Relaxed structures: GeSiCSn

In GeSiCSn, every Ge atom was replaced by Ti, V or Pb. Each began in the structure of GeSiCSn, and the atoms and the lattice relaxed within its symmetry.

GeSiCSn (Pmm2), unstable to distortion according to a learned potential, relaxed in PBEsol (GPAW):
{"group": "Pmm2", "cell": {"a": 3.239, "b": 3.966, "c": 5.554}, "sites": [["C", "1d", 0.5, 0.5, 0.4778], ["Ge", "1a", 0, 0, 0.0551], ["Si", "1b", 0, 0.5, 0.2974], ["Sn", "1c", 0.5, 0, 0.6697]]}

VSiCSn (Pmm2), not the ground state, unstable to distortion according to a learned potential, relaxed in PBEsol (GPAW) (doubtful):
{"group": "Pmm2", "cell": {"a": 2.95, "b": 3.033, "c": 7.033}, "sites": [["C", "1d", 0.5, 0.5, 0.4709], ["Si", "1b", 0, 0.5, 0.315], ["Sn", "1c", 0.5, 0, 0.6917], ["V", "1a", 0, 0, 0.0225]]}

PbSiCSn (Pmm2), held on the lattice of GeSiCSn, relaxed in PBEsol (GPAW):
{"group": "Pmm2", "cell": {"a": 3.239, "b": 3.966, "c": 5.555}, "sites": [["C", "1d", 0.5, 0.5, 0.4881], ["Pb", "1a", 0, 0, 0.0499], ["Si", "1b", 0, 0.5, 0.3242], ["Sn", "1c", 0.5, 0, 0.6378]]}
